Computed properties of Ti2TaMo3 (Cmmm)

The starting structure is that of TiMo (Cmmm), with 1/3 of the Ti replaced by Ta in one ordered arrangement.

We optimised the atoms and lattice with plane-wave PBEsol in VASP, keeping the symmetry. For comparison we relaxed it with the machine-learned potential PET-OMAD-S.

Computing times, on virtual CPUs of a shared server
Method | k-points | One run
PBEsol (VASP) | 13×13×3 | 5.2 min on 1 CPU
PET-OMAD-S | n/a | under 1 s on 1 CPU
One run is the wall time to compute the 6-atom cell from scratch, at fixed geometry with those k-points, plus any analysis of its bands, orbitals and charges, which differs between methods.

The density of states is a broadened average over interpolated bands, and can be 20% or more from the value at the Fermi level itself.

data_Ti2TaMo3
_symmetry_space_group_name_H-M 'Cmmm'
_symmetry_Int_Tables_number 65
_cell_length_a 3.176
_cell_length_b 4.592
_cell_length_c 12.96
_cell_angle_alpha 90
_cell_angle_beta 90
_cell_angle_gamma 90
loop_
_atom_site_label
_atom_site_fract_x
_atom_site_fract_y
_atom_site_fract_z
Ti1 0 0.5 0.1627
Mo1 0 0 0.3284
Mo2 0 0 0
Ta1 0 0.5 0.5

Property | PBEsol | PET-OMAD-S
Formation energy (eV/atom) | −0.086 | −0.089
Volume per atom (Å³) | 15.75 | 15.71
Bulk modulus (GPa) | 204 | 184
Density of states at E_F (states/eV per atom) | 1.08 | n/a
Shear modulus (GPa) | 57 | 48
Highest phonon at Γ (cm⁻¹) | 245 | 235

It has no band gap in PBEsol, and the states at the Fermi level are mainly Ti d and Mo d. The force field EAM disagrees on the shear modulus, giving 79 GPa.

At 0 K, PBEsol finds no imaginary vibration at the zone centre.